Relaxed structures: VCoSi

Biaxial strain was applied to VCoSi in the (010) plane. Positive strain is tensile. The atoms and the rest of the lattice relaxed, so that the only stress is the imposed one.

VCoSi (Pnma), +1% biaxial strain in the (010) plane, relaxed in r2SCAN (VASP):
{"group": "Pnma", "cell": {"a": 5.99, "b": 3.479, "c": 6.839}, "sites": [["Co", "4c", 0.1421, 0.25, 0.4371], ["Si", "4c", 0.2305, 0.75, 0.6248], ["V", "4c", 0.0252, 0.25, 0.8253]]}

VCoSi (Pnma), +1% biaxial strain in the (010) plane, relaxed in PBEsol (VASP):
{"group": "Pnma", "cell": {"a": 5.953, "b": 3.48, "c": 6.82}, "sites": [["Co", "4c", 0.1426, 0.25, 0.4381], ["Si", "4c", 0.2321, 0.75, 0.6249], ["V", "4c", 0.026, 0.25, 0.8241]]}

VCoSi (Pnma), +2% biaxial strain in the (010) plane, relaxed in r2SCAN (VASP):
{"group": "Pnma", "cell": {"a": 6.05, "b": 3.44, "c": 6.907}, "sites": [["Co", "4c", 0.1422, 0.25, 0.4359], ["Si", "4c", 0.2292, 0.75, 0.6259], ["V", "4c", 0.0261, 0.25, 0.8281]]}

VCoSi (Pnma), +2% biaxial strain in the (010) plane, relaxed in PBEsol (VASP):
{"group": "Pnma", "cell": {"a": 6.011, "b": 3.44, "c": 6.888}, "sites": [["Co", "4c", 0.1426, 0.25, 0.4369], ["Si", "4c", 0.2307, 0.75, 0.626], ["V", "4c", 0.027, 0.25, 0.8271]]}

VCoSi (Pnma), +3% biaxial strain in the (010) plane, relaxed in r2SCAN (VASP):
{"group": "Pnma", "cell": {"a": 6.109, "b": 3.397, "c": 6.974}, "sites": [["Co", "4c", 0.1425, 0.25, 0.4347], ["Si", "4c", 0.2275, 0.75, 0.6271], ["V", "4c", 0.0268, 0.25, 0.8318]]}

VCoSi (Pnma), +3% biaxial strain in the (010) plane, relaxed in PBEsol (VASP):
{"group": "Pnma", "cell": {"a": 6.07, "b": 3.396, "c": 6.955}, "sites": [["Co", "4c", 0.1429, 0.25, 0.4355], ["Si", "4c", 0.2291, 0.75, 0.6271], ["V", "4c", 0.0278, 0.25, 0.8306]]}

VCoSi (Pnma), +3% biaxial strain in the (010) plane, other dimensions held, relaxed in r2SCAN (VASP):
{"group": "Pnma", "cell": {"a": 6.109, "b": 3.516, "c": 6.974}, "sites": [["Co", "4c", 0.1417, 0.25, 0.4364], ["Si", "4c", 0.2294, 0.75, 0.6246], ["V", "4c", 0.0254, 0.25, 0.8261]]}

VCoSi (Pnma), +3% biaxial strain in the (010) plane, other dimensions held, relaxed in PBEsol (VASP):
{"group": "Pnma", "cell": {"a": 6.07, "b": 3.52, "c": 6.955}, "sites": [["Co", "4c", 0.1422, 0.25, 0.4376], ["Si", "4c", 0.2309, 0.75, 0.6247], ["V", "4c", 0.0263, 0.25, 0.8248]]}
